Relaxed structures: Cd3MnO4

A uniaxial stress strained Cd3MnO4 along [001]. Positive strain is tensile. The atoms and the rest of the lattice relaxed, so that the only stress is the imposed one.

Cd3MnO4 (Pm-3m), -1.5% uniaxial strain along [001], spin-polarized, relaxed in PBEsol (VASP):
{"group": "P4/mmm", "cell": {"a": 4.67, "c": 4.574}, "sites": [["Cd", "1c", 0.5, 0.5, 0], ["Cd", "2e", 0, 0.5, 0.5], ["Mn", "1a", 0, 0, 0], ["O", "1b", 0, 0, 0.5], ["O", "1d", 0.5, 0.5, 0.5], ["O", "2f", 0, 0.5, 0]]}

Cd3MnO4 (Pm-3m), -3% uniaxial strain along [001], spin-polarized, relaxed in PBEsol (VASP):
{"group": "P4/mmm", "cell": {"a": 4.699, "c": 4.504}, "sites": [["Cd", "1c", 0.5, 0.5, 0], ["Cd", "2e", 0, 0.5, 0.5], ["Mn", "1a", 0, 0, 0], ["O", "1b", 0, 0, 0.5], ["O", "1d", 0.5, 0.5, 0.5], ["O", "2f", 0, 0.5, 0]]}

Cd3MnO4 (Pm-3m), -4.5% uniaxial strain along [001], spin-polarized, relaxed in PBEsol (VASP):
{"group": "P4/mmm", "cell": {"a": 4.731, "c": 4.435}, "sites": [["Cd", "1c", 0.5, 0.5, 0], ["Cd", "2e", 0, 0.5, 0.5], ["Mn", "1a", 0, 0, 0], ["O", "1b", 0, 0, 0.5], ["O", "1d", 0.5, 0.5, 0.5], ["O", "2f", 0, 0.5, 0]]}

Cd3MnO4 (Pm-3m), -4.5% uniaxial strain along [001], other dimensions held, spin-polarized, relaxed in PBEsol (VASP):
{"group": "P4/mmm", "cell": {"a": 4.644, "c": 4.435}, "sites": [["Cd", "1c", 0.5, 0.5, 0], ["Cd", "2e", 0, 0.5, 0.5], ["Mn", "1a", 0, 0, 0], ["O", "1b", 0, 0, 0.5], ["O", "1d", 0.5, 0.5, 0.5], ["O", "2f", 0, 0.5, 0]]}
